AgRh3Ni5 (Fmm2)

AgRh3Ni5 was modelled from Rh4Pt5 (I4/mmm) by replacing 25% of the Rh by Ag in an ordered pattern, then replacing Pt by Ni.

How was it computed?
Structure relaxed by r2SCAN in our DFT code. Relaxed separately: the hybrid HSE06 (our DFT code) and PBEsol (our DFT code).

Computing times, on virtual CPUs of a shared AMD EPYC server
Method | k-points | One run
r2SCAN (our DFT code) | 8×8×8 | 3.5 min on 2 CPUs
r2SCAN (VASP) | 8×8×8 | not given
PBEsol (our DFT code) | 8×8×8 | 2.2 min on 2 CPUs
MS-B86bl (VASP) | 8×8×8 | not given
r2SCAN+rVV10 (our DFT code) | 8×8×8 | 2.6 min on 2 CPUs
HSE06 (our DFT code) | 8×8×8 | 6.2 min on 16 CPUs
PBEsol+DMFT (w2dynamics) | 10×10×10 | not given
One run is the wall time to compute the 9-atom cell from scratch, at fixed geometry with those k-points, plus any analysis of its bands, orbitals and charges, which differs between methods. DMFT's k-points and times are for primitive cells, which can have fewer atoms, and one run covers its bands and all the iterations of its loop.

r2SCAN tends to overstate a metal's moments. HSE06 tends to make a metal's bands too wide and its moments too large, so a GGA is often nearer to measurement. The density of states is a broadened average over interpolated bands, and can be 20% or more from the value at the Fermi level itself. Bulk AgRh3Ni5 was computed with parallel spins. At its relaxed geometry under PBEsol, one antiparallel start ends about 15 meV per magnetic atom higher, and no other order was tried. That test may not hold for r2SCAN, which finds much larger moments.

Where are the atoms?
The crystal is orthorhombic (Fmm2). Its primitive cell in fractional coordinates:
a, b, c = 5.878, 5.878, 5.855 Å; α, β, γ = 95.52°, 95.52°, 143.93°
Ag 0.335 0.335 0.6699
Rh 0.6609 0.6609 0.3218
Rh 0.3329 0.672 0.005
Rh 0.672 0.3329 0.005
Ni 0.0074 0.0074 0.0147
Ni 0.9967 0.3376 0.3343
Ni 0.0044 0.6531 0.6575
Ni 0.3376 0.9967 0.3343
Ni 0.6531 0.0044 0.6575

What does the calculation predict?
Formation energy (eV/atom): r2SCAN gives 0.129, HSE06 gives −0.010, PBEsol gives 0.151
Spin moment per atom (μB): r2SCAN gives 0.78, HSE06 gives 0.86, PBEsol gives 0.58
Volume per atom (Å³): r2SCAN gives 12.58, HSE06 gives 13.22, PBEsol gives 12.30
Density of states within 0.4 eV of E_F (states/eV per atom): r2SCAN gives 1.01, HSE06 gives 0.44, PBEsol gives 1.48

It has no band gap in r2SCAN, and the states at the Fermi level are mainly Ni d and Rh d. It has none in HSE06 either. Dynamical mean-field theory (PBEsol+DMFT in w2dynamics; U = 8.5 eV and J = 0.93 eV on Ni d; U = 4.5 eV and J = 0.67 eV on Rh d) describes the paramagnet at 600 K. Such results depend on U and J. The paramagnet is a Fermi liquid. It has a mass enhancement of 1.8 and no large unscreened d moment.

What is known of its stability?
At 0 K, the machine-learned potential PET-OMat-S finds no imaginary vibration in a supercell of 72 atoms. In r2SCAN it is unstable against its elements.